Relaxed structures: Sc2InAlN4

In Sc2InAlN4, every Al atom was replaced by B, Ga or Y. Each began in the structure of Sc2InAlN4, and the atoms and the lattice relaxed within its symmetry.

Sc2InBN4 (P2/m), unstable to distortion according to a learned potential, relaxed in PBE (Quantum ESPRESSO):
{"group": "P2/m", "cell": {"a": 5.484, "b": 3.4, "c": 5.76, "beta": 98.34}, "sites": [["B", "1a", 0, 0, 0], ["In", "1f", 0, 0.5, 0.5], ["N", "2m", 0.232, 0, 0.1247], ["N", "2n", 0.3356, 0.5, 0.6565], ["Sc", "1e", 0.5, 0.5, 0], ["Sc", "1g", 0.5, 0, 0.5]]}

Sc2InBN4 (P2/m), unstable to distortion according to a learned potential, relaxed in LDA (SIESTA):
{"group": "P2/m", "cell": {"a": 5.295, "b": 3.314, "c": 5.586, "beta": 93.99}, "sites": [["B", "1a", 0, 0, 0], ["In", "1f", 0, 0.5, 0.5], ["N", "2m", 0.2256, 0, 0.1405], ["N", "2n", 0.33, 0.5, 0.669], ["Sc", "1e", 0.5, 0.5, 0], ["Sc", "1g", 0.5, 0, 0.5]]}

Sc2InGaN4 (P2/m), relaxed in PBE (Quantum ESPRESSO):
{"group": "P2/m", "cell": {"a": 5.434, "b": 3.219, "c": 5.566, "beta": 109.74}, "sites": [["Ga", "1a", 0, 0, 0], ["In", "1f", 0, 0.5, 0.5], ["N", "2m", 0.255, 0, 0.7613], ["N", "2n", 0.2507, 0.5, 0.2426], ["Sc", "1e", 0.5, 0.5, 0], ["Sc", "1g", 0.5, 0, 0.5]]}
